Relaxed structures: GeSiCSn

In GeSiCSn, every Si atom was replaced by Mo, Ta or Pb. Each began in the structure of GeSiCSn, and the atoms and the lattice relaxed within its symmetry.

GeMoCSn (P3m1), unstable to distortion according to a learned potential, relaxed in PBEsol (VASP):
{"group": "P3m1", "cell": {"a": 3.428, "c": 7.07}, "sites": [["C", "1a", 0, 0, 0.4782], ["Ge", "1b", "1/3", "2/3", 0.9787], ["Mo", "1a", 0, 0, 0.1976], ["Sn", "1b", "1/3", "2/3", 0.5955]]}

GeTaCSn (P3m1), unstable to distortion according to a learned potential, relaxed in PBE (GPAW):
{"group": "P3m1", "cell": {"a": 3.357, "c": 7.644}, "sites": [["C", "1a", 0, 0, 0.4805], ["Ge", "1b", "1/3", "2/3", 0.9551], ["Sn", "1b", "1/3", "2/3", 0.6001], ["Ta", "1a", 0, 0, 0.2143]]}

GePbCSn (P3m1), unstable to distortion according to a learned potential, relaxed in PBE (GPAW):
{"group": "P3m1", "cell": {"a": 3.498, "c": 8.734}, "sites": [["C", "1a", 0, 0, 0.5072], ["Ge", "1b", "1/3", "2/3", 0.9161], ["Pb", "1a", 0, 0, 0.2339], ["Sn", "1b", "1/3", "2/3", 0.5929]]}
